Relaxed structures from a DFT study of Mg on Nb's site in LiNbO3 (R3c)

They can include metastable forms and reference structures, such as a clean host or a free molecule. Learned potentials proposed many of the starting structures, and made any amorphous part.

A periodic cell (Li16MgNb15O48, charge +1, atomic moments summing to 1.7 μB), relaxed in r2SCAN:
80
Lattice="-5.1376 -8.8986 0 -10.2753 0 0 -5.1376 -2.9662 -9.2559" pbc="T T T"
Li -10.254 -2.986 -9.251
Nb -17.967 -10.358 -8.581
Nb -10.287 -5.939 -8.577
Nb -12.794 -10.454 -8.55
Nb -15.383 -5.949 -8.539
O -9.366 -10.371 -7.795
O -14.499 -10.602 -7.672
O -12.134 -8.888 -7.694
O -17.259 -8.816 -7.69
O -14.409 -7.359 -7.673
O -9.233 -7.256 -7.686
O -11.922 -6.174 -7.656
O -14.605 -4.481 -7.745
O -9.611 -4.392 -7.698
O -6.668 -2.884 -7.702
O -6.774 -6.067 -7.6
O -11.876 -2.833 -7.64
Li -10.242 -8.797 -7.067
Li -7.762 -4.428 -7.1
Li -15.399 -8.943 -6.963
Li -12.806 -4.526 -6.938
Mg -4.85 -2.933 -6.766
Nb -12.878 -7.502 -6.263
Nb -7.679 -7.429 -6.262
Nb -10.272 -2.97 -6.269
O -16.096 -10.36 -5.353
O -13.847 -8.851 -5.36
O -8.729 -8.797 -5.389
O -11.16 -7.782 -5.387
O -16.293 -7.621 -5.354
O -8.3 -5.854 -5.352
O -11.261 -4.356 -5.393
O -13.643 -3.193 -5.417
O -8.554 -3.212 -5.373
O -13.486 -5.968 -5.35
O -5.999 -1.898 -5.238
O -5.682 -3.141 -4.937
Li -10.371 -5.992 -4.685
Li -2.614 -1.518 -4.652
Li -15.282 -6.116 -4.507
Li -7.859 -1.515 -4.507
Nb -15.443 -8.931 -3.919
Nb -10.201 -8.822 -3.885
Nb -12.814 -4.451 -3.943
Nb -7.864 -4.448 -3.866
O -6.661 -5.751 -3.161
O -11.906 -9.149 -3.081
O -14.73 -7.383 -3.068
O -11.8 -5.852 -3.095
O -4.247 -4.642 -3.123
O -4.139 -1.398 -3.105
O -6.833 -9.086 -3.045
O -9.532 -7.338 -3.035
O -9.459 -4.604 -2.991
O -7.121 -2.951 -2.96
O -12.14 -2.939 -3.037
O -9.297 -1.373 -3.028
Li -12.838 -7.434 -2.373
Li -5.158 -2.981 -2.356
Li -7.664 -7.386 -2.272
Li -10.308 -2.932 -2.238
Nb -10.317 -5.937 -1.551
Nb -5.117 -5.923 -1.638
Nb -7.714 -1.492 -1.584
Nb -2.583 -1.51 -1.625
O -13.533 -8.829 -0.751
O -11.262 -7.357 -0.756
O -6.149 -7.287 -0.803
O -13.705 -6.079 -0.807
O -5.819 -4.404 -0.75
O -3.579 -2.866 -0.762
O -8.392 -8.865 -0.743
O -8.615 -6.126 -0.75
O -11.004 -4.415 -0.701
O -8.708 -2.876 -0.741
O -11.187 -1.7 -0.735
O -6.035 -1.664 -0.716
Li -15.432 -8.909 -0.19
Li -7.706 -4.506 -0.015
Li -2.598 -4.436 -0.013

A periodic cell (Li16MgNb15O48, charge -1), relaxed in r2SCAN:
80
Lattice="-5.1376 -8.8986 0 -10.2753 0 0 -5.1376 -2.9662 -9.2559" pbc="T T T"
Li -15.4 -11.827 -9.244
Li -17.958 -7.41 -9.221
Nb -18.004 -10.376 -8.558
Nb -12.822 -10.439 -8.601
Nb -10.279 -5.924 -8.578
Nb -15.383 -5.906 -8.513
O -6.682 -2.861 -7.78
O -14.516 -10.593 -7.7
O -9.37 -10.418 -7.708
O -12.161 -8.86 -7.746
O -17.271 -8.813 -7.682
O -14.428 -7.349 -7.665
O -9.267 -7.264 -7.651
O -14.655 -4.453 -7.651
O -9.574 -4.393 -7.685
O -11.867 -2.839 -7.663
O -11.918 -6.149 -7.64
O -6.799 -6.081 -7.628
Li -10.273 -8.817 -7.08
Li -7.706 -4.398 -7.061
Li -15.413 -8.944 -6.961
Li -12.829 -4.464 -6.913
Mg -4.928 -2.927 -6.524
Nb -12.873 -7.504 -6.288
Nb -7.686 -7.439 -6.25
Nb -10.282 -2.971 -6.268
O -16.104 -10.344 -5.36
O -13.862 -8.841 -5.371
O -8.708 -8.809 -5.38
O -11.169 -7.876 -5.421
O -8.276 -5.833 -5.363
O -11.172 -4.413 -5.399
O -13.559 -3.214 -5.357
O -16.294 -7.6 -5.347
O -13.459 -5.979 -5.348
O -8.623 -3.144 -5.349
O -6.042 -1.974 -5.146
O -6.016 -3.504 -4.985
Li -12.856 -1.514 -4.675
Li -10.307 -5.988 -4.609
Li -7.812 -1.503 -4.565
Li -15.252 -6.086 -4.489
Nb -12.817 -4.351 -4.047
Nb -15.43 -8.925 -3.907
Nb -10.249 -8.924 -3.909
Nb -7.745 -4.393 -3.925
O -6.616 -5.737 -3.167
O -6.83 -9.078 -3.051
O -14.707 -7.385 -3.059
O -9.563 -7.422 -3.077
O -11.747 -5.838 -3.113
O -4.178 -4.692 -3.088
Li -5.21 -3.037 -3.146
O -4.118 -1.435 -3.093
O -11.931 -9.105 -3.018
O -9.372 -4.602 -3.023
O -12.091 -2.927 -3
O -9.301 -1.359 -3.008
O -7.147 -2.918 -2.859
Li -12.808 -7.378 -2.373
Li -7.693 -7.387 -2.288
Li -10.255 -2.966 -2.243
Nb -10.353 -5.915 -1.625
Nb -5.102 -5.886 -1.627
Nb -2.57 -1.54 -1.617
Nb -7.698 -1.474 -1.548
O -8.403 -8.872 -0.775
O -11.276 -7.32 -0.752
O -6.131 -7.279 -0.821
O -8.614 -6.151 -0.822
O -13.705 -6.066 -0.755
O -13.575 -8.808 -0.712
O -10.971 -4.4 -0.704
O -5.828 -4.409 -0.708
O -3.528 -2.866 -0.689
O -8.71 -2.847 -0.688
O -11.171 -1.675 -0.708
O -6.056 -1.601 -0.632
Li -7.735 -4.521 -0.058
Li -5.18 -8.873 -0.033

A periodic cell (Li16MgNb15O48, charge +2, atomic moments summing to 0.9 μB), relaxed in r2SCAN:
80
Lattice="-5.1376 -8.8986 0 -10.2753 0 0 -5.1376 -2.9662 -9.2559" pbc="T T T"
Li -12.829 -7.447 -9.255
Nb -17.973 -10.374 -8.579
Nb -12.839 -10.445 -8.553
Nb -10.282 -5.963 -8.581
Nb -15.38 -5.93 -8.539
O -9.394 -10.372 -7.843
O -14.549 -10.601 -7.675
O -17.274 -8.825 -7.681
O -14.403 -7.348 -7.67
O -9.237 -7.263 -7.67
O -11.934 -6.211 -7.682
O -14.631 -4.477 -7.668
O -9.672 -4.398 -7.688
O -6.829 -2.945 -7.69
O -12.136 -8.931 -7.635
O -6.772 -6.083 -7.618
O -11.937 -2.85 -7.607
Li -7.839 -4.498 -7.071
Li -15.411 -8.933 -6.975
Li -10.228 -8.806 -7.044
Li -12.78 -4.572 -7.042
Mg -5.084 -2.877 -6.953
Nb -12.885 -7.491 -6.27
Nb -7.647 -7.445 -6.267
Nb -10.294 -2.952 -6.278
O -16.112 -10.345 -5.361
O -13.824 -8.856 -5.36
O -8.71 -8.775 -5.36
O -11.157 -7.721 -5.383
O -16.277 -7.622 -5.353
O -13.502 -5.915 -5.368
O -8.294 -5.829 -5.379
O -11.375 -4.313 -5.39
O -8.593 -3.232 -5.369
O -3.805 -3.024 -5.286
O -5.706 -1.804 -5.3
Li -10.311 -5.968 -4.814
O -5.013 -2.813 -4.653
Li -7.736 -1.572 -4.568
Li -7.666 -10.296 -4.545
Li -15.296 -6.125 -4.491
Nb -15.399 -8.951 -3.927
Nb -10.224 -8.77 -3.881
Nb -12.775 -4.581 -3.889
Nb -7.92 -4.492 -3.845
O -11.912 -9.137 -3.097
O -6.692 -5.769 -3.147
O -4.248 -4.698 -3.117
O -7.059 -2.958 -3.099
O -12.221 -2.95 -3.089
O -6.796 -9.121 -3.043
O -14.733 -7.41 -3.046
O -9.534 -7.293 -3.032
O -11.836 -5.909 -3.019
O -9.516 -4.609 -2.983
O -9.282 -1.412 -3.042
O -4.128 -1.31 -3.029
Li -12.859 -7.501 -2.3
Li -7.637 -7.42 -2.303
Li -5.151 -3.004 -2.315
Li -10.34 -2.938 -2.255
Nb -5.123 -5.933 -1.636
Nb -7.691 -1.526 -1.631
Nb -2.592 -1.515 -1.609
Nb -10.291 -5.951 -1.503
O -13.492 -8.863 -0.778
O -6.17 -7.296 -0.793
O -13.709 -6.105 -0.806
O -5.823 -4.41 -0.756
O -11.166 -1.713 -0.752
O -6.019 -1.707 -0.756
O -8.403 -8.867 -0.748
O -11.248 -7.364 -0.724
O -8.599 -6.109 -0.712
O -10.997 -4.42 -0.695
O -8.689 -2.882 -0.742
O -3.569 -2.889 -0.748
Li -15.403 -8.904 -0.467
Li -2.579 -4.455 0
Li -5.139 -0.056 -0.013

A periodic cell (Li38MgNb37O114, charge -3), relaxed in r2SCAN:
190
Lattice="7.7065 10.3818 4.6279 12.8441 -1.4831 -4.6279 -5.1376 11.8649 -4.6279" pbc="T T T"
Li 7.706 10.383 -9.118
O 8.394 8.931 -7.675
O 6.106 10.515 -7.675
O 8.621 11.704 -7.675
Li 5.232 8.923 -6.912
Li 10.21 8.968 -6.911
Li 7.68 13.259 -6.912
Mg 7.707 10.384 -6.312
Nb 10.27 5.936 -6.243
Nb 2.575 10.388 -6.243
Nb 10.277 14.826 -6.244
O 12.163 3.013 -5.372
O 9.275 4.562 -5.375
O 11.947 5.747 -5.371
O 6.793 5.754 -5.382
O 4.409 7.447 -5.354
O 1.572 9.031 -5.371
O 11.9 8.996 -5.354
O -0.903 10.211 -5.373
O 1.882 11.938 -5.375
O 12.175 11.906 -5.381
O 4.155 13.491 -5.381
O 6.813 14.709 -5.354
O 11.966 14.652 -5.376
O 9.604 16.374 -5.371
O 11.863 17.927 -5.373
O 9.594 7.436 -5.331
O 6.631 8.976 -5.321
O 4.212 10.225 -5.331
O 9.465 10.156 -5.321
O 7.026 12.02 -5.321
O 9.317 13.491 -5.331
Li 7.692 7.439 -4.675
Li 10.264 11.843 -4.674
Li 5.164 11.869 -4.675
Li 10.284 2.967 -4.611
Li 12.805 7.411 -4.599
Li 2.584 7.455 -4.6
Li -0.004 11.86 -4.611
Li 7.732 16.285 -4.599
Li 12.841 16.323 -4.611
Nb 12.899 4.456 -3.956
Nb -0.024 8.85 -3.957
Nb 5.285 8.908 -4.005
Nb 10.195 9.024 -4.005
Nb 7.64 13.219 -4.005
Nb 10.244 17.845 -3.957
Nb 10.292 -0.026 -3.896
Nb 7.698 4.462 -3.941
Nb -2.601 13.349 -3.896
Nb 12.839 13.337 -3.941
Nb 2.582 13.351 -3.941
Nb 15.429 17.827 -3.896
O 8.583 -0.165 -3.053
O 10.96 1.556 -3.052
O 3.566 3.076 -3.054
O 8.692 3.103 -3.065
O 13.851 3.074 -3.058
O 6.023 4.277 -3.061
O 11.189 4.273 -3.075
O 8.39 5.992 -3.054
O 13.551 5.985 -3.053
O 0.975 7.523 -3.053
O 11.323 7.554 -3.06
O -1.696 8.719 -3.058
O 3.448 8.668 -3.06
O 0.674 10.424 -3.076
O 16.107 10.451 -3.054
O -1.565 11.981 -3.051
O 3.562 11.989 -3.053
O 13.838 11.979 -3.061
O 0.909 13.172 -3.064
O 11.169 13.172 -3.053
O -1.867 14.9 -3.053
O 3.26 14.896 -3.062
O 8.351 14.931 -3.06
O 13.519 14.877 -3.065
O 16.405 16.417 -3.053
O 11.258 16.456 -3.075
O 3.449 17.625 -3.054
O 8.595 17.645 -3.052
O 13.726 17.615 -3.051
O 10.966 19.36 -3.059
O 5.837 1.545 -3.05
O 3.261 5.951 -3.023
O 6.12 7.508 -3.003
O 8.588 8.719 -3.022
O 13.77 8.75 -3.022
O 10.992 10.447 -3.003
O 5.824 10.453 -3.022
O 8.708 11.981 -3.022
O 6.01 13.197 -3.003
O 16.297 13.184 -3.049
O 0.988 16.423 -3.049
O 6.091 16.452 -3.023
Li 10.291 5.965 -2.371
Li 2.589 10.355 -2.37
Li 10.242 14.831 -2.37
Li 7.723 1.497 -2.316
Li 0.027 5.931 -2.296
Li 5.14 5.926 -2.297
Li 15.403 5.959 -2.296
Li 7.707 10.384 -2.305
Li 12.851 10.39 -2.297
Li 0.003 14.813 -2.316
Li 5.129 14.836 -2.297
Li 15.394 14.841 -2.316
Li 7.691 19.261 -2.296
Nb 12.758 7.426 -1.662
Nb 2.621 7.488 -1.661
Nb 7.742 16.236 -1.661
Nb 0.004 2.959 -1.609
Nb 5.138 2.959 -1.61
Nb 10.306 2.994 -1.633
Nb 7.704 7.418 -1.615
Nb 17.988 7.424 -1.609
Nb 0.008 11.827 -1.634
Nb 5.141 11.869 -1.615
Nb 10.277 11.863 -1.615
Nb 15.422 11.87 -1.61
Nb 2.562 16.321 -1.61
Nb 12.807 16.329 -1.634
Nb 5.129 20.766 -1.609
O 9.583 4.527 -0.751
O 1.569 6.076 -0.761
O 14.508 7.222 -0.762
O 1.697 11.688 -0.752
O 11.842 14.937 -0.751
O 7.045 17.854 -0.761
O 1.883 0.059 -0.729
O 4.161 1.601 -0.747
O 1.69 2.789 -0.746
O 6.823 2.804 -0.744
O 4.459 4.512 -0.735
O 6.728 6.044 -0.721
O 11.852 6.043 -0.723
O 4.254 7.239 -0.719
O 9.384 7.251 -0.739
O 1.877 8.965 -0.722
O 7.02 8.957 -0.723
O 12.158 8.965 -0.718
O 17.294 8.97 -0.746
O 4.157 10.498 -0.738
O 9.287 10.501 -0.723
O 14.417 10.507 -0.735
O 19.562 10.502 -0.729
O 6.816 11.693 -0.724
O 11.955 11.705 -0.721
O 17.087 11.704 -0.748
O 4.439 13.402 -0.721
O 9.582 13.402 -0.738
O 14.715 13.407 -0.743
O 1.586 14.94 -0.743
O 6.711 14.947 -0.718
O 4.246 16.133 -0.736
O 9.394 16.144 -0.723
O 1.874 17.846 -0.748
O 4.138 19.392 -0.747
O 1.678 20.591 -0.729
Li 7.713 4.448 0.004
Li 2.577 4.471 -0.021
Li 5.137 8.903 0.007
Li 10.274 8.898 0.007
Li 15.393 8.897 -0.021
Li 2.564 13.346 0.004
Li 7.709 13.349 0.007
Li 12.844 13.357 0.004
Li 5.151 17.783 -0.021
Nb 5.142 5.936 0.706
Nb 10.268 5.931 0.696
Nb 2.57 10.391 0.696
Nb 7.706 10.384 0.703
Nb 12.841 10.387 0.707
Nb 5.137 14.828 0.706
Nb 10.282 14.828 0.696
O 3.469 5.775 1.578
O 5.836 7.478 1.581
O 10.946 7.485 1.569
O 3.577 9.028 1.57
O 8.69 9.017 1.582
O 13.818 9.018 1.578
O 6.032 10.217 1.582
O 11.16 10.217 1.582
O 8.4 11.918 1.581
O 6.126 13.458 1.582
O 8.598 14.639 1.57
O 5.834 16.359 1.577
Li 7.706 7.408 2.343
Li 5.13 11.873 2.343
Li 10.285 11.871 2.344

A periodic cell (Li38MgNb37O114, charge -1), relaxed in r2SCAN:
190
Lattice="7.7065 10.3818 4.6279 12.8441 -1.4831 -4.6279 -5.1376 11.8649 -4.6279" pbc="T T T"
O 8.467 8.91 -7.702
O 6.14 10.46 -7.726
O 8.621 11.79 -7.723
Li 7.715 13.398 -7.058
Li 5.105 8.942 -7.04
Li 10.282 8.916 -6.914
Mg 7.905 10.405 -6.528
Nb 2.526 10.404 -6.252
Nb 10.282 5.912 -6.241
Nb 10.266 14.797 -6.247
O 12.176 3.016 -5.359
O 9.303 4.542 -5.353
O 11.973 5.729 -5.37
O 6.846 5.764 -5.367
O 4.59 7.571 -5.391
O 1.556 9.005 -5.383
O 11.936 8.975 -5.362
O -0.894 10.205 -5.36
O 1.855 11.939 -5.364
O 4.12 13.447 -5.366
O 9.234 13.409 -5.397
O 6.809 14.457 -5.389
O 11.937 14.651 -5.36
O 11.851 17.916 -5.369
O 9.611 7.428 -5.345
O 4.172 10.216 -5.327
O 9.535 10.158 -5.344
O 12.164 11.928 -5.346
O 9.577 16.321 -5.349
O 6.804 11.355 -5.133
O 6.789 9.836 -5.002
Li 10.264 11.849 -4.66
Li 10.3 2.925 -4.627
Li 2.597 7.433 -4.648
Li 12.837 7.399 -4.594
Li -0.017 11.88 -4.615
Li 5.021 11.862 -4.567
Li 7.685 16.288 -4.646
Li 12.842 16.325 -4.635
Li 7.84 7.294 -4.488
Nb 10.27 9.023 -4.026
Nb 10.243 17.825 -3.964
Nb 10.3 -0.071 -3.898
Nb 7.711 4.435 -3.934
Nb 12.848 4.46 -3.929
Nb 0.009 8.924 -3.914
Nb 5.083 8.966 -3.911
Nb -2.568 13.356 -3.918
Nb 2.554 13.365 -3.908
Nb 7.729 13.353 -3.897
Nb 12.841 13.353 -3.917
Nb 15.459 17.816 -3.918
Li 7.631 10.348 -3.224
O 10.967 1.519 -3.055
O 3.574 3.112 -3.067
O 13.859 3.086 -3.067
O 6.034 4.283 -3.064
O 3.264 6.029 -3.078
O 13.557 5.976 -3.058
O 11.341 7.532 -3.07
O 6.198 7.611 -3.145
O 8.646 8.68 -3.053
O 0.709 10.459 -3.055
O 8.727 11.96 -3.066
O 13.841 12.002 -3.052
O -1.849 14.905 -3.055
O 3.258 14.903 -3.059
O 13.539 14.918 -3.057
O 0.997 16.449 -3.07
O 6.146 16.407 -3.063
O 16.421 16.407 -3.055
O 3.467 17.618 -3.074
O 8.583 17.594 -3.051
O 10.93 19.347 -3.057
O 8.592 -0.193 -3.04
O 5.83 1.555 -3.049
O 8.704 3.06 -3.044
O 11.191 4.249 -3.024
O 8.396 5.964 -3.045
O 0.99 7.544 -3.046
O -1.662 8.725 -3.04
O 3.427 8.762 -3.037
O 13.755 8.752 -3.011
O 11.006 10.457 -2.991
O 16.101 10.459 -3.034
O -1.56 11.987 -3.047
O 3.541 12.027 -3.021
O 0.876 13.194 -3.044
O 6.045 13.156 -3.032
O 11.177 13.2 -3.036
O 16.304 13.187 -3.039
O 8.404 14.844 -3.035
O 11.279 16.484 -3.046
O 13.763 17.663 -3.043
O 5.691 10.438 -2.863
Li 7.694 1.468 -2.309
Li 0.001 5.931 -2.312
Li 15.407 5.938 -2.299
Li 5.165 5.973 -2.343
Li 10.294 5.953 -2.344
Li 2.573 10.418 -2.27
Li 12.86 10.403 -2.287
Li 0.009 14.85 -2.302
Li 5.133 14.829 -2.303
Li 15.421 14.829 -2.315
Li 10.312 14.858 -2.294
Li 7.703 19.28 -2.313
Nb 12.761 7.434 -1.658
Nb 10.248 2.919 -1.638
Nb 0.015 2.958 -1.608
Nb 5.143 2.979 -1.613
Nb 2.556 7.421 -1.605
Nb 17.995 7.409 -1.616
Nb 7.719 7.469 -1.608
Nb 10.267 11.846 -1.601
Nb 0.007 11.873 -1.603
Nb 15.434 11.863 -1.599
Nb 2.575 16.33 -1.611
Nb 7.691 16.344 -1.592
Nb 12.883 16.346 -1.648
Nb 5.133 20.769 -1.612
Nb 5.165 11.887 -1.544
O 4.158 1.611 -0.763
O 1.706 2.802 -0.76
O 6.698 6.08 -0.782
O 14.496 7.196 -0.753
O 4.246 7.259 -0.751
O 1.876 17.857 -0.755
O 4.155 19.377 -0.761
O 1.892 0.054 -0.729
O 6.817 2.817 -0.741
O 4.445 4.522 -0.745
O 9.627 4.462 -0.731
O 1.593 6.042 -0.742
O 11.837 6.033 -0.74
O 9.385 7.23 -0.727
O 7.012 8.948 -0.688
O 1.886 8.959 -0.714
O 12.155 8.964 -0.712
O 17.293 8.951 -0.743
O 4.138 10.542 -0.676
O 9.324 10.513 -0.669
O 14.413 10.51 -0.731
O 19.559 10.504 -0.741
O 1.688 11.703 -0.734
O 11.956 11.714 -0.717
O 17.089 11.688 -0.734
O 9.614 13.428 -0.742
O 14.724 13.418 -0.743
O 4.423 13.462 -0.733
O 1.573 14.968 -0.745
O 6.723 14.953 -0.74
O 11.871 15.02 -0.737
O 4.254 16.163 -0.741
O 9.384 16.157 -0.75
O 7.001 17.858 -0.725
O 1.688 20.58 -0.745
O 6.806 11.766 -0.636
Li 2.577 4.45 0.009
Li 7.711 4.477 -0.012
Li 5.127 8.914 0.017
Li 10.279 8.892 0.022
Li 15.389 8.88 -0.024
Li 20.533 8.904 -0.007
Li 2.56 13.369 0.008
Li 7.736 13.386 0.033
Li 12.845 13.375 -0.005
Li 5.135 17.797 0.022
Nb 5.132 5.935 0.688
Nb 10.292 5.924 0.697
Nb 2.57 10.391 0.724
Nb 7.714 10.393 0.691
Nb 12.836 10.406 0.699
Nb 5.131 14.833 0.703
Nb 10.28 14.851 0.693
O 3.468 5.756 1.59
O 5.821 7.476 1.569
O 10.969 7.46 1.575
O 3.565 9.022 1.583
O 8.708 9.026 1.587
O 13.814 9.023 1.575
O 6.044 10.208 1.595
O 11.172 10.21 1.592
O 8.405 11.926 1.595
O 6.133 13.487 1.589
O 8.609 14.666 1.57
O 5.839 16.375 1.562
Li 7.711 7.415 2.311
Li 5.148 11.874 2.338
Li 10.289 11.885 2.318

A periodic cell (Li38MgNb37O114, charge +1), relaxed in r2SCAN:
190
Lattice="7.7065 10.3818 4.6279 12.8441 -1.4831 -4.6279 -5.1376 11.8649 -4.6279" pbc="T T T"
O 8.588 11.875 -7.843
O 8.45 8.925 -7.718
O 6.057 10.44 -7.707
Li 5.041 8.886 -7.096
Li 10.275 8.863 -7.014
Li 7.736 13.425 -7.025
Mg 7.781 10.496 -6.804
Nb 2.577 10.383 -6.26
Nb 10.253 5.939 -6.245
Nb 10.284 14.836 -6.248
O 12.152 3.028 -5.363
O 9.289 4.568 -5.356
O 6.844 5.767 -5.356
O 11.936 5.768 -5.363
O 9.564 7.496 -5.372
O 4.58 7.567 -5.386
O 11.702 9.106 -5.399
O -0.887 10.206 -5.376
O 4.328 10.166 -5.397
O 1.899 11.905 -5.361
O 12.121 11.967 -5.362
O 4.142 13.43 -5.351
O 9.276 13.489 -5.361
O 6.814 14.523 -5.387
O 11.95 14.69 -5.358
O 9.581 16.387 -5.37
O 11.848 17.929 -5.367
O 1.605 9.027 -5.349
O 9.119 10.352 -5.239
O 7.148 11.678 -5.234
O 7.708 10.409 -4.751
Li 2.528 7.385 -4.657
Li -0.005 11.865 -4.656
Li 7.687 16.314 -4.667
Li 10.28 2.941 -4.639
Li 12.817 7.441 -4.646
Li 5.136 11.824 -4.591
Li 10.247 11.937 -4.567
Li 12.851 16.346 -4.639
Li 7.821 7.252 -4.476
Nb -2.569 13.403 -3.971
Nb 10.288 -0.044 -3.929
Nb 7.708 4.409 -3.93
Nb 12.81 4.46 -3.918
Nb -0.007 8.915 -3.923
Nb 4.951 8.916 -3.869
Nb 10.294 8.878 -3.908
Nb 2.554 13.357 -3.927
Nb 7.736 13.416 -3.885
Nb 12.847 13.368 -3.926
Nb 10.255 17.781 -3.935
Nb 15.44 17.821 -3.937
O 6.153 7.615 -3.156
O 8.596 -0.181 -3.052
O 5.824 1.547 -3.06
O 3.572 3.119 -3.072
O 6.029 4.278 -3.067
O 8.377 5.969 -3.056
O 13.509 5.997 -3.051
O 3.248 6.055 -3.079
O 8.591 8.689 -3.074
O 13.694 8.725 -3.067
O 5.76 10.439 -3.07
O 10.937 10.449 -3.051
O 16.071 10.448 -3.069
O 13.827 12.004 -3.065
O 0.854 13.183 -3.06
O 6.035 13.16 -3.069
O 16.3 13.172 -3.062
O -1.868 14.941 -3.072
O 3.245 14.883 -3.061
O 6.142 16.421 -3.072
O 16.407 16.426 -3.062
O 0.992 16.454 -3.079
O 3.458 17.613 -3.076
O 13.749 17.656 -3.051
O 10.931 19.346 -3.071
O 10.971 1.505 -3.038
O 8.7 3.046 -3.045
O 13.834 3.12 -3.045
O 11.153 4.249 -3.031
O 0.972 7.544 -3.039
O 11.244 7.522 -3.046
O -1.679 8.721 -3.05
O 3.352 8.789 -3.002
O 0.642 10.46 -3.038
O -1.638 12.015 -3.045
O 3.529 11.988 -3.046
O 8.721 12.053 -3.012
O 11.181 13.198 -3.037
O 8.432 14.932 -3.04
O 13.541 14.921 -3.048
O 11.274 16.469 -3.029
O 8.587 17.642 -3.046
Li 7.689 10.396 -2.447
Li 7.688 1.456 -2.319
Li -0.036 5.939 -2.318
Li 10.258 5.903 -2.295
Li 15.4 5.936 -2.316
Li 5.136 5.958 -2.347
Li 12.838 10.398 -2.315
Li 5.13 14.836 -2.32
Li 15.43 14.823 -2.327
Li 0.001 14.877 -2.327
Li 10.305 14.863 -2.284
Li 7.706 19.299 -2.315
Li 2.487 10.446 -2.248
Nb 10.249 2.918 -1.624
Nb -0.003 2.982 -1.631
Nb 5.138 2.985 -1.624
Nb 2.514 7.386 -1.577
Nb 7.695 7.435 -1.62
Nb 12.852 7.422 -1.605
Nb 17.975 7.414 -1.634
Nb -0.05 11.93 -1.64
Nb 5.12 11.875 -1.614
Nb 10.278 11.877 -1.597
Nb 15.421 11.859 -1.618
Nb 2.563 16.333 -1.621
Nb 7.691 16.342 -1.606
Nb 12.898 16.325 -1.633
Nb 5.143 20.769 -1.636
O 1.901 0.075 -0.782
O 4.161 1.61 -0.769
O 1.706 2.83 -0.822
O 6.818 2.789 -0.75
O 11.841 6.048 -0.753
O 6.676 6.068 -0.791
O 4.223 7.264 -0.763
O 6.999 8.967 -0.76
O 17.289 8.964 -0.77
O 19.55 10.512 -0.768
O 6.802 11.694 -0.762
O 17.082 11.696 -0.75
O 4.441 13.417 -0.751
O 1.56 14.964 -0.755
O 6.71 14.96 -0.754
O 4.244 16.144 -0.753
O 1.875 17.86 -0.757
O 4.146 19.401 -0.769
O 1.675 20.585 -0.771
O 4.44 4.521 -0.75
O 9.613 4.469 -0.739
O 1.556 6.02 -0.724
O 9.363 7.228 -0.746
O 14.522 7.252 -0.744
O 1.845 8.95 -0.725
O 12.155 8.957 -0.74
O 4.107 10.519 -0.741
O 9.286 10.508 -0.744
O 14.419 10.497 -0.746
O 1.604 11.681 -0.745
O 11.965 11.697 -0.742
O 9.613 13.433 -0.722
O 14.725 13.416 -0.75
O 11.861 15.024 -0.734
O 9.378 16.156 -0.745
O 7.011 17.877 -0.736
Li 2.561 4.456 0.009
Li 7.699 4.463 -0.015
Li 5.117 8.915 0.001
Li 10.271 8.903 -0.004
Li 15.422 8.899 -0.003
Li 2.547 13.355 -0.009
Li 7.701 13.359 -0.008
Li 12.835 13.367 -0.011
Li 5.127 17.806 0
Nb 5.124 5.943 0.682
Nb 10.28 5.927 0.691
Nb 2.542 10.38 0.699
Nb 7.697 10.39 0.675
Nb 12.853 10.391 0.692
Nb 5.128 14.845 0.69
Nb 10.267 14.859 0.702
O 5.811 7.49 1.544
O 3.454 5.783 1.57
O 10.959 7.47 1.558
O 3.537 9.025 1.567
O 8.694 9.032 1.557
O 13.847 9.03 1.598
O 6.022 10.211 1.555
O 11.174 10.203 1.555
O 8.376 11.934 1.552
O 6.131 13.485 1.554
O 8.591 14.686 1.563
O 5.81 16.381 1.577
Li 7.702 7.423 2.294
Li 5.136 11.874 2.302
Li 10.273 11.88 2.28
Li 7.721 10.394 4.377
